Relaxed structures: NbMoN2

One point defect at a time was put into NbMoN2: N vacancy (next to 2 Mo and 4 Nb); Nb-on-Mo antisite; N interstitial. The perfect cell has 32 atoms. Its lattice was held, and the atoms relaxed.

A neutral N vacancy (next to 2 Mo and 4 Nb) in NbMoN2 (Pmm2), 32-atom cell, relaxed in r2SCAN:
{"group": "Fmm2", "cell": {"a": 11.426, "b": 11.627, "c": 10.071}, "sites": [["Mo", "8d", 0.1252, 0, 0.039], ["Mo", "8d", 0.1252, 0, 0.5404], ["Mo", "16e", 0.1245, 0.2489, 0.0419], ["N", "4a", 0, 0, 0.7065], ["N", "8b", 0.25, 0.25, 0.2058], ["N", "8c", 0, 0.1226, 0.9602], ["N", "8c", 0, 0.1249, 0.4597], ["N", "8c", 0, 0.2481, 0.2083], ["N", "8d", 0.2489, 0, 0.206], ["N", "16e", 0.2489, 0.1264, 0.4602], ["Nb", "16e", 0.1247, 0.1243, 0.293], ["Nb", "16e", 0.1255, 0.1255, 0.7916]]}

A neutral N vacancy (next to 2 Mo and 4 Nb) in NbMoN2 (Pmm2), 32-atom cell, relaxed in PBE:
{"group": "Fmm2", "cell": {"a": 11.446, "b": 11.668, "c": 10.108}, "sites": [["Mo", "8d", 0.1251, 0, 0.039], ["Mo", "8d", 0.1254, 0, 0.5406], ["Mo", "16e", 0.1246, 0.2491, 0.0418], ["N", "4a", 0, 0, 0.7064], ["N", "8b", 0.25, 0.25, 0.206], ["N", "8c", 0, 0.1229, 0.9601], ["N", "8c", 0, 0.1248, 0.4595], ["N", "8c", 0, 0.2482, 0.2083], ["N", "8d", 0.248, 0, 0.2061], ["N", "16e", 0.2491, 0.1263, 0.4601], ["Nb", "16e", 0.1248, 0.1247, 0.2931], ["Nb", "16e", 0.1255, 0.1254, 0.7916]]}

A neutral Nb-on-Mo antisite in NbMoN2 (Pmm2), 32-atom cell, relaxed in r2SCAN:
{"group": "Fmm2", "cell": {"a": 11.426, "b": 11.627, "c": 10.071}, "sites": [["Mo", "4a", 0, 0, 0.166], ["Mo", "8b", 0.25, 0.25, 0.1663], ["Mo", "8c", 0, 0.2492, 0.1659], ["Mo", "8d", 0.2494, 0, 0.1662], ["N", "8d", 0.125, 0, 0.3323], ["N", "8d", 0.1256, 0, 0.8331], ["N", "16e", 0.1246, 0.1254, 0.5835], ["N", "16e", 0.1256, 0.2495, 0.8326], ["N", "16e", 0.1259, 0.1254, 0.0849], ["Nb", "4a", 0, 0, 0.6662], ["Nb", "8c", 0, 0.1252, 0.9185], ["Nb", "8c", 0, 0.1257, 0.4157], ["Nb", "16e", 0.2498, 0.1253, 0.4171]]}

A neutral Nb-on-Mo antisite in NbMoN2 (Pmm2), 32-atom cell, relaxed in PBE:
{"group": "Fmm2", "cell": {"a": 11.446, "b": 11.668, "c": 10.108}, "sites": [["Mo", "4a", 0, 0, 0.1662], ["Mo", "8b", 0.25, 0.25, 0.1663], ["Mo", "8c", 0, 0.2491, 0.1659], ["Mo", "8d", 0.2494, 0, 0.1663], ["N", "8d", 0.125, 0, 0.3323], ["N", "8d", 0.1256, 0, 0.8331], ["N", "16e", 0.1246, 0.1253, 0.5834], ["N", "16e", 0.1256, 0.2495, 0.8325], ["N", "16e", 0.1258, 0.1254, 0.0849], ["Nb", "4a", 0, 0, 0.6663], ["Nb", "8c", 0, 0.1252, 0.9184], ["Nb", "8c", 0, 0.1257, 0.4157], ["Nb", "16e", 0.2498, 0.1253, 0.417]]}

A neutral N interstitial in NbMoN2 (Pmm2), 32-atom cell, relaxed in r2SCAN:
{"group": "Fmm2", "cell": {"a": 11.426, "b": 11.627, "c": 10.071}, "sites": [["Mo", "16e", 0.1227, 0.126, 0.1558], ["Mo", "16e", 0.1356, 0.1335, 0.6616], ["N", "4a", 0, 0, 0.0749], ["N", "8b", 0.25, 0.25, 0.0715], ["N", "8c", 0, 0.1243, 0.3238], ["N", "8c", 0, 0.1247, 0.8231], ["N", "8c", 0, 0.247, 0.5749], ["N", "8d", 0.057, 0, 0.5812], ["N", "8d", 0.2349, 0, 0.0753], ["N", "16e", 0.2494, 0.1266, 0.8252], ["Nb", "8d", 0.1227, 0, 0.9071], ["Nb", "8d", 0.1326, 0, 0.4015], ["Nb", "16e", 0.1242, 0.2498, 0.9075]]}

A neutral N interstitial in NbMoN2 (Pmm2), 32-atom cell, relaxed in PBE:
{"group": "Fmm2", "cell": {"a": 11.446, "b": 11.668, "c": 10.108}, "sites": [["Mo", "16e", 0.1226, 0.1258, 0.1557], ["Mo", "16e", 0.1354, 0.1335, 0.6617], ["N", "4a", 0, 0, 0.0746], ["N", "8b", 0.25, 0.25, 0.0718], ["N", "8c", 0, 0.1242, 0.3237], ["N", "8c", 0, 0.1251, 0.8233], ["N", "8c", 0, 0.2474, 0.575], ["N", "8d", 0.0572, 0, 0.581], ["N", "8d", 0.2348, 0, 0.0751], ["N", "16e", 0.2492, 0.1266, 0.8252], ["Nb", "8d", 0.1227, 0, 0.9069], ["Nb", "8d", 0.1326, 0, 0.4014], ["Nb", "16e", 0.1243, 0.2498, 0.9076]]}
